Computed properties of Cd2Hg8S8TeSe (Pm)

Cd2Hg8S8TeSe was derived from CdZn4S4Te (R3m; itself made from ZnS by substitution) by replacing 50% of the Te by Se in an ordered pattern, then replacing Zn by Hg.

We optimised the atoms and lattice with plane-wave PBEsol in VASP, keeping the symmetry. For comparison we relaxed it with the machine-learned potential SevenNet-0.

Computing times, on virtual CPUs of a shared server
Method | k-points | One run
PBEsol (VASP) | 5×3×1 | 3.1 min on 4 CPUs
r2SCAN+rVV10 (VASP) | 5×3×1 | 30 min on 12 CPUs
SevenNet-0 | n/a | under 1 s on 1 CPU
One run is the wall time to compute the 20-atom cell from scratch, at fixed geometry with those k-points, plus any analysis of its bands, orbitals and charges, which differs between methods.

The formation energy's elemental references include the S8 molecule.

The crystal is monoclinic (Pm). Its primitive cell in extended XYZ format, in Å:
20
Lattice="0 -4.2138 0 7.298 0 0.0001 -2.4378 0 17.2606" pbc="T T T"
S -0.025 0 4.508
S 3.689 -2.107 4.444
S 6.086 -2.107 7.809
S 2.444 0 7.739
S 0.009 0 11.176
S 3.631 -2.107 11.123
S 4.85 0 14.455
S 1.222 -2.107 14.583
Hg 4.877 0 3.567
Hg 1.228 -2.107 3.786
Hg -1.218 -2.107 10.374
Hg 2.421 0 10.295
Hg 0.03 0 13.737
Hg 3.603 -2.107 13.667
Hg 4.792 0 16.943
Hg 1.241 -2.107 17.13
Cd -0.011 0 7.045
Cd 3.676 -2.107 6.991
Se 4.884 0 0.896
Te 1.17 -2.107 0.967

Cd has 4 S at 2.54 to 2.55 Å.

At 0 K, SevenNet-0 finds no imaginary vibration in a supercell of 40 atoms.

Formation energy (eV/atom): PBEsol gives −0.246, SevenNet-0 gives −0.234
Volume per atom (Å³): PBEsol gives 26.54, SevenNet-0 gives 28.18
Bulk modulus (GPa): SevenNet-0 gives 45

It has no band gap in PBEsol.